Relaxed structures: ZrTiMoO6

In ZrTiMoO6, a fraction x of the Ti atoms was replaced by Hf. Every composition used one cell of 18 atoms with 2 of these sites, and the atoms and the lattice relaxed.

ZrTiMoO6 (P1), spin-polarized, relaxed in PBEsol (VASP):
18
Lattice="-3.214 4.0068 -0.0171 -3.2295 -3.9934 -0.0305 -1.6618 1.9469 7.2987" pbc="T T T"
Mo -6.444 0.018 0.022
Mo -3.222 0.011 0.045
O -4.841 -0.896 0.845
O -1.62 -0.902 0.869
O -3.239 -2.743 1.523
O -3.232 1.257 1.529
Ti -4.855 -1.964 2.471
Ti -4.847 2.036 2.477
O -4.858 -0.083 3.277
O -1.636 -0.089 3.301
O -6.468 2.016 3.82
O -3.247 2.009 3.843
Zr -3.257 -0.04 4.713
Zr -3.25 3.96 4.72
O -4.874 0.751 5.763
O -4.866 4.751 5.77
O -6.487 2.808 6.463
O -3.265 2.801 6.487

HfZrMoO6 (P1), spin-polarized, relaxed in PBEsol (VASP):
18
Lattice="-3.2891 4.0508 -0.0114 -3.3049 -4.0376 -0.038 -1.6991 1.9804 7.4274" pbc="T T T"
Mo -3.297 0.007 -0.019
Mo -3.289 4.051 -0.006
O -4.953 -0.853 0.815
O -1.656 -0.859 0.84
O -3.314 -2.789 1.522
O -3.306 1.256 1.535
Hf -4.968 -2.023 2.511
Hf -4.96 2.021 2.524
O -4.971 -0.059 3.384
O -1.674 -0.066 3.409
O -6.619 2.056 3.933
O -3.322 2.05 3.958
Zr -3.333 -0.036 4.851
Zr -3.325 4.008 4.864
O -4.987 0.751 5.849
O -4.979 4.795 5.862
O -3.34 2.845 6.591
O -6.637 2.851 6.567
